Sr3GaNbO7 (I4mm)

The starting structure is that of Sr3Ti2O7 (I4/mmm), with Ti replaced by equal parts of Ga and Nb in one ordered arrangement.

VASP relaxed the cell in PBEsol, with PBE PAW potentials (O, Ga_d, Sr_sv, Nb_sv), a 520 eV cutoff, Gaussian smearing of 0.02 eV. That geometry also served for r2SCAN (VASP). A copy was also relaxed with the machine-learned potential MACE-MPA-0.

Computing times, on virtual CPUs of a shared server
Method | k-points | One run
PBEsol (VASP) | 6×6×6 | 4 min on 1 CPU
r2SCAN (VASP) | 6×6×6 | 4.9 min on 2 CPUs
MACE-MPA-0 | n/a | under 1 s on 1 CPU
One run is the wall time to compute the 12-atom cell from scratch, at fixed geometry with those k-points, plus any analysis of its bands, orbitals and charges, which differs between methods.

A machine-learned potential finds that this structure, once disturbed, distorts and gains at least 6 meV per atom.

{"space_group": "I4mm (No. 107)", "abc_angstrom": [3.924, 3.924, 20.917], "angles": [90, 90, 90], "sites": [["O", "4b", 0, 0.5, 0.095], ["O", "2a", 0, 0, 0.1978], ["O", "2a", 0, 0, 0.9936], ["O", "4b", 0, 0.5, 0.3984], ["O", "2a", 0, 0, 0.8053], ["Ga", "2a", 0, 0, 0.1054], ["Sr", "2a", 0, 0, 0.6816], ["Sr", "2a", 0, 0, 0.5175], ["Sr", "2a", 0, 0, 0.3089], ["Nb", "2a", 0, 0, 0.9031]]}

At 0 K, MACE-MPA-0 finds it unstable, with imaginary vibration in a supercell of 48 atoms (down to 114i cm⁻¹).

Band gap (eV): PBEsol gives 0.47, r2SCAN gives 0.83
Formation energy (eV/atom): PBEsol gives −2.802, MACE-MPA-0 gives −2.796
Volume per atom (Å³): PBEsol gives 13.42, MACE-MPA-0 gives 14.27
Bulk modulus (GPa): MACE-MPA-0 gives 96
Harmonic-mean electron mass (m_e): PBEsol gives 0.417

In PBEsol the gap is indirect; the valence edge is mainly O p; the conduction edge is mainly Nb d.